Crystal record: WTi3C2N2 (P2/m)

This crystal was modelled from WMo3C2N2 (P2/m; itself made from MoN by substitution) by replacing Mo by Ti.

The geometry is from PBE (VASP, 520 eV cutoff) under symmetry constraints. Values from the machine-learned potential SevenNet-l3i5 follow a separate relaxation.

Computing times, on virtual CPUs of a shared server
Method | k-points | One run
PBE (VASP) | 8×14×7 | 6.4 min on 2 CPUs
SevenNet-l3i5 | n/a | under 1 s on 1 CPU
One run is the wall time to compute the 8-atom cell from scratch, at fixed geometry with those k-points, plus any analysis of its bands, orbitals and charges, which differs between methods.

A machine-learned potential finds that this structure, once disturbed, distorts and gains at least 7 meV per atom. The density of states is a broadened average over interpolated bands, and can be 20% or more from the value at the Fermi level itself. The formation energy's elemental references include diamond-cubic C.

Formation energy (eV/atom): PBE gives −0.748, SevenNet-l3i5 gives −0.825
Volume per atom (Å³): PBE gives 10.39, SevenNet-l3i5 gives 10.28
Bulk modulus (GPa): SevenNet-l3i5 gives 274
Density of states at E_F (states/eV per atom): PBE gives 0.48

It has no band gap in PBE, and the states at the Fermi level are mainly Ti d and W d. Local-orbital LDA in the program SIESTA disagrees on the formation energy, giving −1.103 eV/atom.

At 0 K, SevenNet-l3i5 finds no imaginary vibration in a supercell of 64 atoms.

data_WTi3C2N2
_symmetry_space_group_name_H-M 'P2/m'
_symmetry_Int_Tables_number 10
_cell_length_a 5.23
_cell_length_b 2.985
_cell_length_c 5.323
_cell_angle_alpha 90
_cell_angle_beta 90.12
_cell_angle_gamma 90
loop_
_atom_site_label
_atom_site_fract_x
_atom_site_fract_y
_atom_site_fract_z
C1 0.6714 0 0.2495
N1 0.1687 0.5 0.2498
Ti1 0 0 0
Ti2 0.5 0.5 0
Ti3 0.5 0.5 0.5
W1 0 0 0.5